Relaxed structures: UCdO4

In UCdO4, one Cd atom in 4 was replaced by Ga, Ag or Tl. All runs used one cell of 24 atoms, in which the atoms and the lattice relaxed.

UCdO4 (R-3m), relaxed in PBEsol (our DFT code):
{"group": "R-3m", "cell": {"a": 3.81, "c": 17.775}, "sites": [["Cd", "3b", 0, 0, 0.5], ["O", "6c", 0, 0, 0.1128], ["O", "6c", 0, 0, 0.3615], ["U", "3a", 0, 0, 0]]}

UCdO4 (R-3m), relaxed in PBEsol+U+D4 (our DFT code):
{"group": "R-3m", "cell": {"a": 3.851, "c": 17.294}, "sites": [["Cd", "3b", 0, 0, 0.5], ["O", "6c", 0, 0, 0.1144], ["O", "6c", 0, 0, 0.3622], ["U", "3a", 0, 0, 0]]}

UCdO4 (R-3m), relaxed in r2SCAN (VASP):
{"group": "R-3m", "cell": {"a": 3.841, "c": 17.782}, "sites": [["Cd", "3b", 0, 0, 0.5], ["O", "6c", 0, 0, 0.1124], ["O", "6c", 0, 0, 0.3617], ["U", "3a", 0, 0, 0]]}

Ga substituting for Cd in UCdO4 (R-3m), 1 in 4, spin-polarized, relaxed in PBEsol (our DFT code):
{"group": "R-3m", "cell": {"a": 7.537, "c": 17.984}, "sites": [["Cd", "9d", 0, 0.5, 0.5], ["Ga", "3b", 0, 0, 0.5], ["O", "6c", 0, 0, 0.1301], ["O", "6c", 0, 0, 0.3297], ["O", "18h", 0.0162, 0.5081, 0.6298], ["O", "18h", 0.0731, 0.5366, 0.1077], ["U", "3a", 0, 0, 0], ["U", "9e", 0, 0.5, 0]]}

Ga substituting for Cd in UCdO4 (R-3m), 1 in 4, spin-polarized, relaxed in PBEsol+U+D4 (our DFT code):
{"group": "R-3m", "cell": {"a": 7.585, "c": 17.718}, "sites": [["Cd", "9d", 0, 0.5, 0.5], ["Ga", "3b", 0, 0, 0.5], ["O", "6c", 0, 0, 0.1314], ["O", "6c", 0, 0, 0.3296], ["O", "18h", 0.0087, 0.5044, 0.6293], ["O", "18h", 0.0745, 0.5372, 0.1082], ["U", "3a", 0, 0, 0], ["U", "9e", 0, 0.5, 0]]}

Ga substituting for Cd in UCdO4 (R-3m), 1 in 4, spin-polarized, relaxed in r2SCAN (VASP):
{"group": "R-3m", "cell": {"a": 7.595, "c": 17.959}, "sites": [["Cd", "9d", 0, 0.5, 0.5], ["Ga", "3b", 0, 0, 0.5], ["O", "6c", 0, 0, 0.1282], ["O", "6c", 0, 0, 0.3273], ["O", "18h", 0.0169, 0.5085, 0.6301], ["O", "18h", 0.0743, 0.5372, 0.1078], ["U", "3a", 0, 0, 0], ["U", "9e", 0, 0.5, 0]]}

Ag substituting for Cd in UCdO4 (R-3m), 1 in 4, spin-polarized, relaxed in PBEsol (our DFT code):
{"group": "R-3m", "cell": {"a": 7.691, "c": 17.517}, "sites": [["Ag", "3b", 0, 0, 0.5], ["Cd", "9d", 0, 0.5, 0.5], ["O", "6c", 0, 0, 0.1107], ["O", "6c", 0, 0, 0.3767], ["O", "18h", 0.0058, 0.5029, 0.3568], ["O", "18h", 0.0244, 0.5122, 0.887], ["U", "3a", 0, 0, 0], ["U", "9e", 0, 0.5, 0]]}

Ag substituting for Cd in UCdO4 (R-3m), 1 in 4, spin-polarized, relaxed in PBEsol+U+D4 (our DFT code):
{"group": "R-3m", "cell": {"a": 7.775, "c": 17.012}, "sites": [["Ag", "3b", 0, 0, 0.5], ["Cd", "9d", 0, 0.5, 0.5], ["O", "6c", 0, 0, 0.1132], ["O", "6c", 0, 0, 0.3743], ["O", "18h", 0.0042, 0.5021, 0.3588], ["O", "18h", 0.0182, 0.5091, 0.8853], ["U", "3a", 0, 0, 0], ["U", "9e", 0, 0.5, 0]]}

Ag substituting for Cd in UCdO4 (R-3m), 1 in 4, spin-polarized, relaxed in r2SCAN (VASP):
{"group": "R-3m", "cell": {"a": 7.751, "c": 17.52}, "sites": [["Ag", "3b", 0, 0, 0.5], ["Cd", "9d", 0, 0.5, 0.5], ["O", "6c", 0, 0, 0.1108], ["O", "6c", 0, 0, 0.3758], ["O", "18h", 0.0052, 0.5026, 0.3576], ["O", "18h", 0.0218, 0.5109, 0.8874], ["U", "3a", 0, 0, 0], ["U", "9e", 0, 0.5, 0]]}

Tl substituting for Cd in UCdO4 (R-3m), 1 in 4, spin-polarized, relaxed in PBEsol (our DFT code):
{"group": "R-3m", "cell": {"a": 7.604, "c": 18.254}, "sites": [["Cd", "9d", 0, 0.5, 0.5], ["O", "6c", 0, 0, 0.1086], ["O", "6c", 0, 0, 0.3665], ["O", "18h", 0.0032, 0.5016, 0.3584], ["O", "18h", 0.0182, 0.5091, 0.8886], ["Tl", "3b", 0, 0, 0.5], ["U", "3a", 0, 0, 0], ["U", "9e", 0, 0.5, 0]]}

Tl substituting for Cd in UCdO4 (R-3m), 1 in 4, spin-polarized, relaxed in PBEsol+U+D4 (our DFT code):
{"group": "R-3m", "cell": {"a": 7.673, "c": 17.809}, "sites": [["Cd", "9d", 0, 0.5, 0.5], ["O", "6c", 0, 0, 0.11], ["O", "6c", 0, 0, 0.3673], ["O", "18h", 0.0032, 0.5016, 0.359], ["O", "18h", 0.0178, 0.5089, 0.887], ["Tl", "3b", 0, 0, 0.5], ["U", "3a", 0, 0, 0], ["U", "9e", 0, 0.5, 0]]}

Tl substituting for Cd in UCdO4 (R-3m), 1 in 4, spin-polarized, relaxed in r2SCAN (VASP):
{"group": "R-3m", "cell": {"a": 7.67, "c": 18.217}, "sites": [["Cd", "9d", 0, 0.5, 0.5], ["O", "6c", 0, 0, 0.1089], ["O", "6c", 0, 0, 0.3658], ["O", "18h", 0.0026, 0.5013, 0.3588], ["O", "18h", 0.0166, 0.5083, 0.889], ["Tl", "3b", 0, 0, 0.5], ["U", "3a", 0, 0, 0], ["U", "9e", 0, 0.5, 0]]}
